Relaxed structures: SrMg3Cu

One point defect at a time was put into SrMg3Cu: Cu vacancy; Sr vacancy. The perfect cell has 60 atoms. Its lattice was held, and the atoms relaxed.

SrMg3Cu (P21/m), relaxed in r2SCAN:
{"group": "P2_1/m", "cell": {"a": 5.839, "b": 6.13, "c": 7.472, "beta": 112.48}, "sites": [["Cu", "2e", 0.3534, 0.75, 0.9646], ["Mg", "2e", 0.0434, 0.25, 0.3798], ["Mg", "4f", 0.474, 0.5055, 0.7019], ["Sr", "2e", 0.0698, 0.25, 0.87]]}

SrMg3Cu (P21/m), relaxed in PBEsol:
{"group": "P2_1/m", "cell": {"a": 5.799, "b": 6.097, "c": 7.389, "beta": 112.31}, "sites": [["Cu", "2e", 0.3513, 0.75, 0.9639], ["Mg", "2e", 0.0457, 0.25, 0.3789], ["Mg", "4f", 0.4768, 0.5051, 0.7037], ["Sr", "2e", 0.0717, 0.25, 0.8709]]}

A neutral Cu vacancy in SrMg3Cu (P21/m), 60-atom cell, relaxed in r2SCAN:
59
Lattice="0 12.2596 0 8.7332 6.1298 6.8569 8.783 -6.1298 -6.953" pbc="T T T"
Sr 9.555 -4.597 -6.059
Sr 9.58 1.532 -6.06
Mg 6.559 -3.023 -4.901
Mg 6.565 -0.027 -4.877
Mg 6.565 3.092 -4.877
Mg 6.559 6.088 -4.901
Mg 9.649 -1.524 -4.332
Mg 9.649 4.589 -4.332
Mg 4.986 1.532 -2.653
Mg 10.839 1.532 -2.691
Mg 10.839 7.662 -2.725
Mg 5.033 7.662 -2.644
Mg 8.047 0.044 -2.112
Mg 13.889 0.037 -2.123
Mg 8.047 3.021 -2.112
Mg 13.889 3.028 -2.123
Mg 8.044 6.14 -2.134
Mg 13.849 6.167 -2.139
Mg 8.044 9.184 -2.134
Mg 13.849 9.157 -2.139
Sr 10.892 4.54 -0.956
Sr 10.892 10.785 -0.956
Sr 5.067 4.614 -0.938
Sr 5.067 10.711 -0.938
Cu 3.673 1.532 -0.264
Cu 9.498 1.532 -0.298
Cu 15.348 1.532 -0.327
Cu 3.698 7.662 -0.274
Cu 15.328 7.662 -0.323
Cu 8.014 4.547 0.202
Cu 2.173 4.632 0.24
Cu 13.829 4.627 0.167
Cu 2.173 10.693 0.24
Cu 13.829 10.697 0.167
Cu 8.014 10.778 0.202
Sr 12.465 1.532 0.844
Sr 6.716 7.662 0.813
Sr 12.43 7.662 0.825
Sr 6.602 1.532 0.856
Mg 3.635 3.108 2.01
Mg 9.462 3.073 2.002
Mg 3.678 6.108 2.034
Mg 3.678 9.216 2.034
Mg 3.635 12.216 2.01
Mg 9.462 12.252 2.002
Mg 9.461 6.026 2.115
Mg 9.461 9.299 2.115
Mg 12.504 4.615 2.549
Mg 12.504 10.71 2.549
Mg 6.664 4.599 2.581
Mg 6.664 10.726 2.581
Mg 7.879 7.662 4.239
Mg 7.859 13.792 4.241
Mg 10.954 6.162 4.828
Mg 10.954 9.163 4.828
Mg 10.942 12.297 4.774
Mg 10.942 15.287 4.774
Sr 7.944 10.739 5.964
Sr 7.944 16.845 5.964

A neutral Cu vacancy in SrMg3Cu (P21/m), 60-atom cell, relaxed in PBEsol:
59
Lattice="0 12.1938 0 8.6569 6.0969 6.768 8.7387 -6.0969 -6.9042" pbc="T T T"
Sr 9.52 -4.573 -6.032
Sr 9.53 1.524 -6.025
Mg 6.548 -3.01 -4.864
Mg 6.54 -0.025 -4.86
Mg 6.54 3.074 -4.86
Mg 6.548 6.059 -4.864
Mg 9.567 -1.523 -4.315
Mg 9.567 4.571 -4.315
Mg 10.782 1.524 -2.687
Mg 10.773 7.621 -2.693
Mg 4.967 1.524 -2.639
Mg 5.022 7.621 -2.615
Mg 7.982 0.041 -2.103
Mg 13.793 0.036 -2.13
Mg 7.982 3.007 -2.103
Mg 13.793 3.013 -2.13
Mg 7.995 6.111 -2.081
Mg 13.756 6.13 -2.135
Mg 7.995 9.131 -2.081
Mg 13.756 9.112 -2.135
Sr 10.82 4.5 -0.973
Sr 10.82 10.742 -0.973
Sr 5.022 4.58 -0.933
Sr 5.022 10.662 -0.933
Cu 15.259 1.524 -0.364
Cu 15.237 7.621 -0.362
Cu 3.656 1.524 -0.279
Cu 9.447 1.524 -0.321
Cu 3.674 7.621 -0.278
Cu 13.728 4.588 0.138
Cu 13.728 10.654 0.138
Cu 7.946 4.508 0.185
Cu 2.145 4.591 0.235
Cu 2.145 10.652 0.235
Cu 7.946 10.734 0.185
Sr 6.567 1.524 0.829
Sr 12.395 1.524 0.802
Sr 6.627 7.621 0.801
Sr 12.359 7.621 0.774
Mg 3.617 3.084 1.979
Mg 9.412 3.061 1.958
Mg 9.394 6.021 1.997
Mg 3.639 6.071 1.995
Mg 3.639 9.171 1.995
Mg 9.394 9.221 1.997
Mg 3.617 12.158 1.979
Mg 9.412 12.181 1.958
Mg 6.602 4.572 2.534
Mg 12.399 4.589 2.487
Mg 6.602 10.67 2.534
Mg 12.399 10.653 2.487
Mg 7.838 7.621 4.174
Mg 7.82 13.718 4.191
Mg 10.846 6.126 4.743
Mg 10.846 9.116 4.743
Mg 10.848 12.229 4.722
Mg 10.848 15.207 4.722
Sr 7.869 10.677 5.894
Sr 7.869 16.759 5.894

A neutral Sr vacancy in SrMg3Cu (P21/m), 60-atom cell, relaxed in r2SCAN:
59
Lattice="0 12.2596 0 8.7332 6.1298 6.8569 8.783 -6.1298 -6.953" pbc="T T T"
Sr 9.555 1.532 -6.003
Mg 6.63 -3.06 -4.877
Mg 6.583 -0.047 -4.885
Mg 6.583 3.112 -4.885
Mg 6.63 6.124 -4.877
Mg 9.589 -1.626 -4.385
Mg 9.589 4.691 -4.385
Mg 10.709 7.662 -2.802
Mg 4.978 1.532 -2.695
Mg 10.876 1.532 -2.616
Mg 5.008 7.662 -2.623
Mg 13.885 6.152 -2.221
Mg 13.885 9.172 -2.221
Mg 8.056 0.036 -2.103
Mg 13.907 0.036 -2.094
Mg 8.056 3.029 -2.103
Mg 13.907 3.029 -2.094
Mg 8.019 6.154 -2.054
Mg 8.019 9.17 -2.054
Sr 10.897 4.62 -0.977
Sr 10.897 10.705 -0.977
Sr 5.069 4.608 -0.921
Sr 5.069 10.716 -0.921
Cu 15.341 7.662 -0.353
Cu 3.747 1.532 -0.332
Cu 9.501 1.532 -0.297
Cu 15.317 1.532 -0.319
Cu 9.517 7.662 -0.289
Cu 3.612 7.662 -0.227
Cu 8.008 4.602 0.219
Cu 13.864 4.619 0.161
Cu 2.229 4.91 0.212
Cu 2.229 10.414 0.212
Cu 8.008 10.723 0.219
Cu 13.864 10.705 0.161
Sr 12.489 7.662 0.751
Sr 6.579 1.532 0.904
Sr 12.471 1.532 0.871
Sr 6.622 7.662 0.882
Mg 3.405 3.057 1.839
Mg 3.405 12.267 1.839
Mg 9.463 3.091 1.981
Mg 9.515 6.093 2.044
Mg 9.515 9.232 2.044
Mg 9.463 12.234 1.981
Mg 3.66 6.072 2.141
Mg 3.66 9.252 2.141
Mg 6.73 4.623 2.613
Mg 12.532 4.635 2.552
Mg 6.73 10.701 2.613
Mg 12.532 10.69 2.552
Mg 7.882 7.662 4.226
Mg 7.909 13.792 4.262
Mg 10.933 12.31 4.711
Mg 10.933 15.274 4.711
Mg 10.933 6.16 4.936
Mg 10.933 9.165 4.936
Sr 7.995 10.655 6.027
Sr 7.995 16.929 6.027

A neutral Sr vacancy in SrMg3Cu (P21/m), 60-atom cell, relaxed in PBEsol:
59
Lattice="0 12.1938 0 8.6569 6.0969 6.768 8.7387 -6.0969 -6.9042" pbc="T T T"
Sr 9.509 1.524 -5.973
Mg 6.604 -3.043 -4.861
Mg 6.559 -0.041 -4.867
Mg 6.559 3.09 -4.867
Mg 6.604 6.092 -4.861
Mg 9.522 -1.615 -4.376
Mg 9.522 4.663 -4.376
Mg 10.66 7.621 -2.794
Mg 4.961 1.524 -2.689
Mg 10.821 1.524 -2.611
Mg 4.997 7.621 -2.599
Mg 13.774 6.118 -2.228
Mg 13.774 9.124 -2.228
Mg 7.992 0.032 -2.087
Mg 13.807 0.032 -2.087
Mg 7.992 3.016 -2.087
Mg 13.807 3.016 -2.087
Mg 7.96 6.12 -2.047
Mg 7.96 9.123 -2.047
Sr 10.815 4.594 -0.984
Sr 10.815 10.649 -0.984
Sr 5.03 4.587 -0.916
Sr 5.03 10.656 -0.916
Cu 3.77 1.524 -0.351
Cu 15.231 1.524 -0.355
Cu 15.241 7.621 -0.397
Cu 9.449 1.524 -0.324
Cu 9.463 7.621 -0.312
Cu 3.59 7.621 -0.235
Cu 13.755 4.605 0.132
Cu 13.755 10.637 0.132
Cu 7.946 4.586 0.204
Cu 2.202 4.92 0.211
Cu 2.202 10.322 0.211
Cu 7.946 10.656 0.204
Sr 12.407 7.621 0.698
Sr 12.391 1.524 0.832
Sr 6.545 1.524 0.875
Sr 6.591 7.621 0.851
Mg 3.374 3.043 1.787
Mg 3.374 12.199 1.787
Mg 9.403 3.073 1.922
Mg 9.403 12.169 1.922
Mg 9.459 6.064 1.999
Mg 9.459 9.179 1.999
Mg 3.654 6.05 2.107
Mg 3.654 9.192 2.107
Mg 12.425 4.618 2.493
Mg 12.425 10.624 2.493
Mg 6.658 4.597 2.564
Mg 6.658 10.645 2.564
Mg 7.84 7.621 4.187
Mg 7.856 13.718 4.199
Mg 10.84 12.245 4.633
Mg 10.84 15.191 4.633
Mg 10.823 6.122 4.918
Mg 10.823 9.12 4.918
Sr 7.91 10.618 5.948
Sr 7.91 16.818 5.948
